Computed properties of Mn6SiGe2 (P-62m)

Mn6SiGe2 was modelled from Fe6SiGe2 (P-62m) by replacing Fe by Mn.

How was it computed?
Structure relaxed by PBEsol in a DFT program. Relaxed separately: the hybrid HSE06 and the machine-learned potential MACE-MPA-0.

Computing times, on virtual CPUs of a shared AMD EPYC server
Method | k-points | One run
PBEsol | 6×6×11 | 75 s on 1 CPU
r2SCAN | 6×6×11 | 68 s on 1 CPU
HSE06 | 6×6×10 | 61 s on 16 CPUs
MACE-MPA-0 | n/a | under 1 s on 1 CPU
PBEsol+DMFT (w2dynamics) | 14×8×8 | not given
One run is the wall time to compute the 9-atom cell from scratch, at fixed geometry with those k-points, plus any analysis of its bands, orbitals and charges, which differs between methods. DMFT's k-points and times are for primitive cells, which can have fewer atoms, and one run covers its bands and all the iterations of its loop.

The formation energy's elemental references include antiferromagnetic fcc Mn. HSE06 tends to make a metal's bands too wide and its moments too large, so a GGA is often nearer to measurement. The density of states is a broadened average over interpolated bands, and can be 20% or more from the value at the Fermi level itself. Bulk Mn6SiGe2 was computed with parallel spins. At its relaxed geometry under PBEsol, the lower of two antiparallel starts ends within 15 meV per magnetic atom, so the true order is left open.

Where are the atoms?
The crystal is hexagonal (P-62m). Its primitive cell in extended XYZ format, in Å:
9
Lattice="6.361 0 0 -3.1805 5.5088 0 0 0 3.3127" pbc="T T T"
Si 0 0 1.656
Mn 1.612 0 0
Mn 2.374 4.113 0
Mn -0.806 1.396 0
Mn 3.858 0 1.656
Mn 1.252 2.168 1.656
Mn -1.929 3.341 1.656
Ge 0 3.673 0
Ge 3.181 1.836 0

What does the calculation predict?
Formation energy (eV/atom): PBEsol gives −0.125, MACE-MPA-0 gives −0.198
Spin moment per atom (μB): PBEsol gives 1.80, HSE06 gives 2.52
Volume per atom (Å³): PBEsol gives 12.90, MACE-MPA-0 gives 13.04
Bulk modulus (GPa): PBEsol gives 115, MACE-MPA-0 gives 108
Density of states at E_F (states/eV per atom): PBEsol gives 0.81, HSE06 gives 0.33
Shear modulus (GPa): PBEsol gives 56, MACE-MPA-0 gives 61

It has no band gap in PBEsol, and the states at the Fermi level are mainly Mn d. It has none in HSE06 either. Dynamical mean-field theory (PBEsol+DMFT in w2dynamics; U = 6 eV and J = 0.76 eV on Mn d) describes the paramagnet at 600 K. Such results depend on U and J. The paramagnet is a bad metal, in which d electrons of Mn scatter too strongly to form quasiparticles, so it has no mass enhancement. It has unscreened d moments of up to 2.9 μB.

What is known of its stability?
At 0 K, PBEsol finds no imaginary vibration at the zone centre.